Relaxed structures: Bi5SbTe9

Biaxial strain was applied to a sheet of Bi5SbTe9 in its plane. Positive strain is tensile. Only the atoms relaxed in the strained cells.

A sheet of Bi5SbTe9, relaxed in PBEsol (VASP):
15
Lattice="4.3249 0 0 -2.1625 11.2564 0 0 0 20.5302" pbc="T T F"
Te 2.162 1.249 6.536
Te 0 4.996 6.51
Te 2.162 8.757 6.509
Bi 2.162 6.256 8.233
Bi 0 2.513 8.264
Bi 0 9.995 8.25
Te 2.162 3.773 10.301
Te 0 7.486 10.285
Te 2.162 11.254 10.288
Bi 2.162 1.269 12.307
Sb 0 4.992 12.263
Bi 2.162 8.742 12.31
Te 0 2.597 13.995
Te 2.162 6.165 13.951
Te 0 10.008 14.039

A sheet of Bi5SbTe9, -1% biaxial strain in its plane, relaxed in PBEsol (VASP):
15
Lattice="4.282 0 0 -2.141 11.1428 0 0 0 20.5302" pbc="T T F"
Te 2.141 1.238 6.498
Te 0 4.944 6.469
Te 2.141 8.668 6.467
Bi 0 2.488 8.248
Bi 2.141 6.193 8.211
Bi 0 9.893 8.229
Te 2.141 3.737 10.304
Te 0 7.409 10.286
Te 2.141 11.139 10.285
Bi 2.141 1.255 12.326
Sb 0 4.943 12.284
Bi 2.141 8.654 12.329
Te 0 2.569 14.034
Te 2.141 6.105 13.991
Te 0 9.907 14.08

A sheet of Bi5SbTe9, -0.5% biaxial strain in its plane, relaxed in PBEsol (VASP):
15
Lattice="4.3036 0 0 -2.1518 11.1991 0 0 0 20.5302" pbc="T T F"
Te 2.152 1.244 6.517
Te 0 4.97 6.49
Te 2.152 8.712 6.488
Bi 2.152 6.225 8.222
Bi 0 9.943 8.239
Bi 0 2.5 8.257
Te 2.152 3.755 10.303
Te 0 7.448 10.286
Te 2.152 11.195 10.287
Bi 2.152 1.262 12.316
Sb 0 4.967 12.273
Bi 2.152 8.698 12.32
Te 0 2.583 14.014
Te 2.152 6.135 13.971
Te 0 9.958 14.059

A sheet of Bi5SbTe9, +0.5% biaxial strain in its plane, relaxed in PBEsol (VASP):
15
Lattice="4.3469 0 0 -2.1734 11.3117 0 0 0 20.5302" pbc="T T F"
Te 0 5.021 6.531
Te 2.173 8.801 6.53
Te 2.173 1.255 6.555
Bi 2.173 6.288 8.243
Bi 0 2.525 8.273
Bi 0 10.045 8.26
Te 2.173 3.791 10.3
Te 0 7.523 10.285
Te 2.173 11.309 10.289
Bi 2.173 1.276 12.297
Sb 0 5.015 12.253
Bi 2.173 8.783 12.301
Te 2.173 6.193 13.932
Te 0 2.61 13.975
Te 0 10.057 14.018

A sheet of Bi5SbTe9, +1% biaxial strain in its plane, relaxed in PBEsol (VASP):
15
Lattice="4.3685 0 0 -2.1843 11.3679 0 0 0 20.5302" pbc="T T F"
Te 2.184 1.26 6.574
Te 0 5.047 6.551
Te 2.184 8.845 6.551
Bi 0 2.538 8.281
Bi 2.184 6.32 8.253
Bi 0 10.096 8.271
Te 2.184 3.809 10.298
Te 0 7.561 10.284
Te -2.184 11.366 10.291
Sb 0 5.039 12.243
Bi 2.184 1.283 12.288
Bi 2.184 8.826 12.29
Te 2.184 6.223 13.912
Te 0 2.624 13.956
Te 0 10.107 13.997
